Crystal record: Ti2Co3NiSi2Ge2 (C2)

This crystal was built from Hf2Co3NiSi4 (C222; itself made from Co2HfSi2 by substitution) by replacing Hf by Ti, then replacing 50% of the Si by Ge in an ordered pattern.

How was it computed?
The geometry is from r2SCAN (our DFT code, 500 eV cutoff) under symmetry constraints. Values from the hybrid HSE06 (our DFT code), PBEsol (our DFT code) and the machine-learned potential PET-OMat-S follow a separate relaxation.

Computing times, on virtual CPUs of a shared AMD EPYC server
Method | k-points | One run
r2SCAN (our DFT code) | 7×7×6 | 2.6 min on 1 CPU
r2SCAN (VASP) | 7×7×6 | not given
PBEsol (our DFT code) | 7×7×6 | 1.7 min on 1 CPU
r2SCAN+rVV10 (our DFT code) | 7×7×6 | 1.7 min on 1 CPU
HSE06 (our DFT code) | 7×7×6 | 2 min on 8 CPUs
PET-OMat-S | n/a | under 1 s on 1 CPU
One run is the wall time to compute the 10-atom cell from scratch, at fixed geometry with those k-points, plus any analysis of its bands, orbitals and charges, which differs between methods.

The properties listed below are for a state with no moment on Co or Ni. HSE06 tends to make a metal's bands too wide and its moments too large, so a GGA is often nearer to measurement. The density of states is a broadened average over interpolated bands, and can be 20% or more from the value at the Fermi level itself.

What does the calculation predict?
Method | Formation energy (eV/atom) | Volume per atom (Å³) | Bulk modulus (GPa) | Density of states within 0.4 eV of E_F (states/eV per atom)
r2SCAN | −0.405 | 13.14 | n/a | 0.67
HSE06 | −0.322 | 12.96 | n/a | 0.42
PBEsol | −0.527 | 13.02 | n/a | 0.75
PET-OMat-S | −0.451 | 13.46 | 161 | n/a

It has no band gap in r2SCAN, and the states at the Fermi level are mainly Ti d and Co d. It has none in HSE06 either.

What is known of its stability?
At 0 K, PET-OMat-S finds no imaginary vibration in a supercell of 80 atoms.

Where are the atoms?
data_Ti2Co3NiSi2Ge2
_symmetry_space_group_name_H-M 'C2'
_symmetry_Int_Tables_number 5
_cell_length_a 9.881
_cell_length_b 5.161
_cell_length_c 5.153
_cell_angle_alpha 90
_cell_angle_beta 90.08
_cell_angle_gamma 90
loop_
_atom_site_label
_atom_site_fract_x
_atom_site_fract_y
_atom_site_fract_z
Ge1 0.1391 0.2473 0.7493
Si1 0.1259 0.753 0.2529
Co1 0 0.5013 0.5
Co2 0 0.9989 0.5
Co3 0 0.9976 0
Ni1 0 0.5019 0
Ti1 0.2538 0.2498 0.255